Relaxed structures: Y8IrZn2

Films of Y8IrZn2 were cut with (100) or (110) faces. Each has the bulk's composition, and bare surfaces. Indices refer to the conventional cell of the ordered crystal (C2/m). The in-plane lattice was held at the bulk's, and all atoms relaxed.

Y8IrZn2 (C2/m), relaxed in PBEsol:
{"group": "C2/m", "cell": {"a": 17.368, "b": 5.029, "c": 6.65, "beta": 105.03}, "sites": [["Ir", "2a", 0, 0, 0], ["Y", "4i", 0.0284, 0.5, 0.7879], ["Y", "4i", 0.0893, 0, 0.4366], ["Y", "4i", 0.1597, 0, 0.9668], ["Y", "4i", 0.2017, 0.5, 0.3193], ["Zn", "4i", 0.1886, 0.5, 0.7301]]}

The (100) surface of Y8IrZn2 (C2/m), 8.4 Å film, relaxed in r2SCAN:
11
Lattice="6.7238 0 0 0 5.1131 0 0 0 19.7661" pbc="T T F"
Y 3.483 0 6.513
Zn 0.684 0 7.095
Y 5.644 2.557 7.281
Y 2.103 2.557 8.244
Y 5.978 0 9.508
Ir 4.448 2.557 9.883
Y 2.917 0 10.258
Y 0.068 2.557 11.522
Y 3.252 2.557 12.486
Zn 1.487 0 12.671
Y 5.412 0 13.253

The (100) surface of Y8IrZn2 (C2/m), 8.4 Å film, relaxed in PBEsol:
11
Lattice="6.6497 0 0 0 5.0293 0 0 0 19.7661" pbc="T T F"
Y 3.352 0 6.671
Zn 0.515 0 6.985
Y 5.461 2.515 7.278
Y 1.96 2.515 8.33
Y 5.932 0 9.471
Ir 4.399 2.515 9.883
Y 2.865 0 10.295
Y 0.188 2.515 11.436
Y 3.336 2.515 12.488
Zn 1.633 0 12.781
Y 5.445 0 13.095

The (110) surface of Y8IrZn2 (C2/m), 9.6 Å film, relaxed in r2SCAN:
22
Lattice="6.7238 -0.0095 0 -2.2887 8.907 0 0 0 22.3614" pbc="T T F"
Y 3.625 8.634 6.589
Y 1.24 2.862 7.333
Zn 4.196 2.259 7.427
Y 5.249 5.06 7.688
Y 1.956 6.015 8.293
Y 2.358 0.002 8.759
Ir 4.344 7.402 8.885
Y 5.677 1.095 9.55
Zn 0.371 3.633 10.108
Y 3.224 3.468 10.268
Y -0.672 6.244 10.923
Y 2.825 7.154 11.438
Y 1.217 1.023 12.093
Zn 4.07 0.858 12.253
Y 5.488 3.386 12.811
Ir 4.532 5.986 13.476
Y 2.083 4.489 13.603
Y 0.196 7.383 14.069
Y 3.627 8.329 14.673
Zn 0.245 2.232 14.934
Y 3.201 1.629 15.028
Y 5.251 4.755 15.773

The (110) surface of Y8IrZn2 (C2/m), 9.6 Å film, relaxed in PBEsol:
22
Lattice="6.6497 -0.0009 0 -2.2523 8.7564 0 0 0 22.3614" pbc="T T F"
Y 3.579 8.501 6.656
Y 1.206 2.779 7.407
Zn 4.153 2.251 7.477
Y 5.228 5.005 7.748
Y 1.951 5.901 8.321
Y 2.367 0.003 8.808
Ir 4.31 7.295 8.941
Y 5.624 1.1 9.585
Zn 0.396 3.587 10.144
Y 3.215 3.434 10.285
Y -0.629 6.162 10.938
Y 2.775 7.017 11.423
Y 1.183 0.989 12.076
Zn 4.002 0.835 12.217
Y 5.423 3.322 12.776
Ir 4.485 5.883 13.42
Y 2.031 4.419 13.553
Y 0.195 7.278 14.04
Y 3.567 8.173 14.613
Zn 0.245 2.171 14.884
Y 3.192 1.644 14.954
Y 5.216 4.677 15.705
